Orthorhombic MnFe3Pt2CoNi from first principles

This crystal was built from MnFe3Pt2Ni2 (Amm2; itself made from Fe3Pt by substitution) by making a 1 + 1 superlattice of Ni and Co (001) planes ({110} on the underlying tetragonal axes).

The geometry is from PBEsol (VASP, 500 eV cutoff) under symmetry constraints. Single-point runs followed with LAK (VASP). Values from the machine-learned potential SevenNet-0 follow a separate relaxation.

Computing times, on virtual CPUs of a shared server
Method | k-points | Work | Runs | Total CPU time
PBEsol (VASP) | 9×5×5 or 11×8×8 | 4 cells of 8 to 16 atoms, relaxed | 34 | 11 h
LAK (VASP) | 9×5×5 or 11×8×8 | 4 cells of 8 to 16 atoms, fixed geometry | 22 | 8.8 h
This crystal was computed as one of a series. A total includes any relaxation, mostly from another method's geometry, and further runs for band edges, spin states, other properties or references, whose cells and meshes can differ.

The formation energy's elemental references include antiferromagnetic fcc Mn. The density of states is a broadened average over interpolated bands, and can be 20% or more from the value at the Fermi level itself. Bulk MnFe3Pt2CoNi (1 + 1 superlattice) was computed with parallel spins. At its relaxed geometry under PBEsol, one antiparallel start ends within 15 meV per magnetic atom, so the true order is left open. The k-mesh alone can make changes of about 3% in the density of states, so its trend here is hardly resolved.

The crystal is orthorhombic, Amm2 (No. 38), with a = 3.695 Å, b = 7.308 Å, c = 7.326 Å. Its sites are Mn 2b (1/2, 0, 0.995); Fe 4d (0, 0.266, 0.000), 2a (0, 0, 0.252); Co 2b (1/2, 0, 0.503); Ni 2a (0, 0, 0.753); Pt 4e (1/2, 0.250, 0.248).

Property | Method and value
Formation energy (eV/atom) | PBEsol gives −0.072, SevenNet-0 gives −0.059
Spin moment per atom (μB) | PBEsol gives 1.80, LAK gives 2.03
Volume per atom (Å³) | PBEsol gives 12.36, SevenNet-0 gives 12.54
Bulk modulus (GPa) | SevenNet-0 gives 87
Density of states within 0.4 eV of E_F (states/eV per atom) | PBEsol gives 1.04, LAK gives 0.49

It has no band gap in PBEsol.

At 0 K, SevenNet-0 finds it unstable, with imaginary vibration in a supercell of 64 atoms (down to 54i cm⁻¹).